Relaxed structures: Co2NiSi3P6

Hydrostatic pressure was applied to Co2NiSi3P6. The atoms and the lattice relaxed at each pressure.

Co2NiSi3P6 (C2), relaxed in BEEF-vdW (VASP):
{"group": "C2", "cell": {"a": 12.012, "b": 4.977, "c": 7.398, "beta": 113.11}, "sites": [["Co", "4c", 0.1689, 0.1678, 0.3391], ["Ni", "2a", 0, 0.6646, 0], ["P", "4c", 0.0054, 0.9209, 0.2491], ["P", "4c", 0.1652, 0.4112, 0.0907], ["P", "4c", 0.1699, 0.4179, 0.5817], ["Si", "2b", 0, 0.6707, 0.5], ["Si", "4c", 0.1665, 0.1645, 0.8347]]}

Co2NiSi3P6 (C2), relaxed in LDA (VASP):
{"group": "C2", "cell": {"a": 11.712, "b": 4.92, "c": 7.244, "beta": 112.12}, "sites": [["Co", "4c", 0.169, 0.1676, 0.3396], ["Ni", "2a", 0, 0.6644, 0], ["P", "4c", 0.008, 0.9209, 0.2461], ["P", "4c", 0.1624, 0.4117, 0.0935], ["P", "4c", 0.172, 0.4179, 0.5797], ["Si", "2b", 0, 0.6713, 0.5], ["Si", "4c", 0.1664, 0.164, 0.8353]]}

Co2NiSi3P6 (C2), relaxed in r2SCAN+rVV10 (our DFT code):
{"group": "C2", "cell": {"a": 11.784, "b": 4.954, "c": 7.293, "beta": 112.13}, "sites": [["Co", "4c", 0.1678, 0.167, 0.3371], ["Ni", "2a", 0, 0.6663, 0], ["P", "4c", 0.0059, 0.92, 0.2472], ["P", "4c", 0.1628, 0.4124, 0.0909], ["P", "4c", 0.1719, 0.4177, 0.579], ["Si", "2b", 0, 0.6695, 0.5], ["Si", "4c", 0.167, 0.165, 0.8342]]}

Co2NiSi3P6 (C2), relaxed in HISS (our DFT code) (doubtful: the cells may differ in a second way, such as a distortion that only some of them made, so their differences needn't come from the stated change):
{"group": "C2", "cell": {"a": 11.925, "b": 4.917, "c": 7.351, "beta": 116.03}, "sites": [["Co", "4c", 0.1479, 0.1605, 0.2957], ["Ni", "2a", 0, 0.7003, 0], ["P", "4c", 0.0059, 0.9029, 0.7434], ["P", "4c", 0.1623, 0.43, 0.0708], ["P", "4c", 0.1799, 0.4087, 0.5661], ["Si", "2b", 0, 0.6387, 0.5], ["Si", "4c", 0.1695, 0.1784, 0.8237]]}

Co2NiSi3P6 (C2), at 4 GPa, relaxed in r2SCAN (our DFT code):
{"group": "C2", "cell": {"a": 11.736, "b": 4.903, "c": 7.246, "beta": 112.55}, "sites": [["Co", "4c", 0.1684, 0.1673, 0.3384], ["Ni", "2a", 0, 0.6652, 0], ["P", "4c", 0.0061, 0.9202, 0.247], ["P", "4c", 0.1633, 0.4121, 0.0914], ["P", "4c", 0.1712, 0.418, 0.5801], ["Si", "2b", 0, 0.6705, 0.5], ["Si", "4c", 0.1667, 0.1647, 0.8348]]}

Co2NiSi3P6 (C2), at 4 GPa, relaxed in PBEsol (our DFT code):
{"group": "C2", "cell": {"a": 11.784, "b": 4.821, "c": 7.26, "beta": 113.83}, "sites": [["Co", "4c", 0.1783, 0.1761, 0.3586], ["Ni", "2a", 0, 0.6516, 0], ["P", "4c", 0.0165, 0.9226, 0.2475], ["P", "4c", 0.1674, 0.4184, 0.5949], ["P", "4c", 0.168, 0.4082, 0.1037], ["Si", "2b", 0, 0.6842, 0.5], ["Si", "4c", 0.1616, 0.1568, 0.8434]]}

Co2NiSi3P6 (C2), at 8 GPa, relaxed in r2SCAN (our DFT code):
{"group": "C2", "cell": {"a": 11.695, "b": 4.82, "c": 7.218, "beta": 113.52}, "sites": [["Co", "4c", 0.1752, 0.1749, 0.3518], ["Ni", "2a", 0, 0.6544, 0], ["P", "4c", 0.013, 0.9212, 0.2472], ["P", "4c", 0.167, 0.4092, 0.0983], ["P", "4c", 0.1683, 0.4183, 0.5909], ["Si", "2b", 0, 0.68, 0.5], ["Si", "4c", 0.1629, 0.1593, 0.84]]}

Co2NiSi3P6 (C2), at 8 GPa, relaxed in PBEsol (our DFT code):
{"group": "C2", "cell": {"a": 11.705, "b": 4.711, "c": 7.245, "beta": 114.84}, "sites": [["Co", "4c", 0.1869, 0.1838, 0.3759], ["Ni", "2a", 0, 0.6447, 0], ["P", "4c", 0.0251, 0.9228, 0.2511], ["P", "4c", 0.1654, 0.4174, 0.6083], ["P", "4c", 0.1725, 0.4066, 0.1142], ["Si", "2b", 0, 0.694, 0.5], ["Si", "4c", 0.1574, 0.15, 0.8517]]}

Co2NiSi3P6 (C2), at 8 GPa, relaxed in BEEF-vdW (VASP):
{"group": "C2", "cell": {"a": 11.874, "b": 4.801, "c": 7.301, "beta": 114.72}, "sites": [["Co", "4c", 0.1789, 0.1788, 0.3593], ["Ni", "2a", 0, 0.6491, 0], ["P", "4c", 0.0152, 0.9219, 0.25], ["P", "4c", 0.1662, 0.4186, 0.597], ["P", "4c", 0.1705, 0.4073, 0.1015], ["Si", "2b", 0, 0.6839, 0.5], ["Si", "4c", 0.1611, 0.1568, 0.8425]]}

Co2NiSi3P6 (C2), at 8 GPa, relaxed in LDA (VASP):
{"group": "C2", "cell": {"a": 11.649, "b": 4.701, "c": 7.205, "beta": 114.62}, "sites": [["Co", "4c", 0.186, 0.1823, 0.3739], ["Ni", "2a", 0, 0.6458, 0], ["P", "4c", 0.0242, 0.923, 0.2502], ["P", "4c", 0.1655, 0.417, 0.6062], ["P", "4c", 0.1715, 0.4072, 0.1132], ["Si", "2b", 0, 0.693, 0.5], ["Si", "4c", 0.1579, 0.1511, 0.851]]}

Co2NiSi3P6 (C2), at 8 GPa, relaxed in r2SCAN+rVV10 (our DFT code):
{"group": "C2", "cell": {"a": 11.69, "b": 4.789, "c": 7.224, "beta": 113.88}, "sites": [["Co", "4c", 0.1782, 0.1783, 0.3577], ["Ni", "2a", 0, 0.65, 0], ["P", "4c", 0.0163, 0.9212, 0.2478], ["P", "4c", 0.1674, 0.4182, 0.5956], ["P", "4c", 0.1687, 0.4084, 0.1017], ["Si", "2b", 0, 0.6838, 0.5], ["Si", "4c", 0.161, 0.157, 0.8425]]}

Co2NiSi3P6 (C2), at 8 GPa, relaxed in HISS (our DFT code) (doubtful: the cells may differ in a second way, such as a distortion that only some of them made, so their differences needn't come from the stated change):
{"group": "C2", "cell": {"a": 11.627, "b": 4.648, "c": 7.48, "beta": 116.22}, "sites": [["Co", "4c", 0.1801, 0.2189, 0.3586], ["Ni", "2a", 0, 0.6351, 0], ["P", "4c", 0.023, 0.9133, 0.2531], ["P", "4c", 0.1713, 0.39, 0.0925], ["P", "4c", 0.1715, 0.4182, 0.6105], ["Si", "2b", 0, 0.6909, 0.5], ["Si", "4c", 0.1576, 0.1466, 0.8386]]}

Co2NiSi3P6 (C2), at 8 GPa, relaxed in HSE06 (our DFT code) (doubtful: the cells may differ in a second way, such as a distortion that only some of them made, so their differences needn't come from the stated change):
{"group": "C2", "cell": {"a": 11.702, "b": 4.667, "c": 7.43, "beta": 116.3}, "sites": [["Co", "4c", 0.1835, 0.2093, 0.3662], ["Ni", "2a", 0, 0.6345, 0], ["P", "4c", 0.025, 0.9146, 0.2531], ["P", "4c", 0.1701, 0.4188, 0.6109], ["P", "4c", 0.1737, 0.3956, 0.1006], ["Si", "2b", 0, 0.6924, 0.5], ["Si", "4c", 0.1558, 0.1483, 0.8418]]}
